Triclinic InGaB2Sb4 from first principles

InGaB2Sb4 was derived from InGaB2P4 (Amm2; itself made from GaP by substitution) by rearranging the Ga and In atoms into a pattern of space group P1, then replacing P by Sb.

VASP relaxed the cell in r2SCAN, with PBE PAW potentials (B, Ga_d, In_d, Sb), a 520 eV cutoff, Gaussian smearing of 0.1 eV. A copy was also relaxed with PBEsol (VASP).

Computing times, on virtual CPUs of a shared Intel Xeon server
Method | k-points | One run
r2SCAN (VASP) | 5×5×4 | 5.8 min on 16 CPUs
PBEsol (VASP) | 5×5×4 | 3.4 min on 12 CPUs
One run is the wall time to compute the 24-atom cell from scratch, at fixed geometry with those k-points, plus any analysis of its bands, orbitals and charges, which differs between methods.

The density of states is a broadened average over interpolated bands, and can be 20% or more from the value at the Fermi level itself.

The crystal is triclinic, P1 (No. 1), with a = 8.292 Å, b = 8.292 Å, c = 9.058 Å, α = 102.6°, β = 102.6°, γ = 92.6°. Its sites are B (0.503, 0.997, 0.003), (0.832, 0.331, 0.330), (0.163, 0.671, 0.670), (0.331, 0.831, 0.327), (0.671, 0.163, 0.672), (0.997, 0.503, 0.004); Sb (0.803, 0.528, 0.168), (0.141, 0.849, 0.494), (0.486, 0.190, 0.840), (0.274, 0.562, 0.161), (0.605, 0.897, 0.494), (0.937, 0.226, 0.844), (0.434, 0.725, 0.836), (0.779, 0.054, 0.169), (0.096, 0.404, 0.503), (0.307, 0.017, 0.162), (0.654, 0.344, 0.502), (0.980, 0.695, 0.840); Ga (0.499, 0.500, 0.998), (0.833, 0.833, 0.335), (0.001, 0.999, 0.003); In (0.167, 0.167, 0.669), (0.334, 0.334, 0.338), (0.665, 0.664, 0.663).

Property | Method and value
Formation energy (eV/atom) | r2SCAN gives 0.268, PBEsol gives 0.345
Volume per atom (Å³) | r2SCAN gives 24.59, PBEsol gives 24.13
Density of states within 0.4 eV of E_F (states/eV per atom) | r2SCAN gives 0.07, PBEsol gives 0.11

It has no band gap in r2SCAN.

In r2SCAN it is unstable against its elements.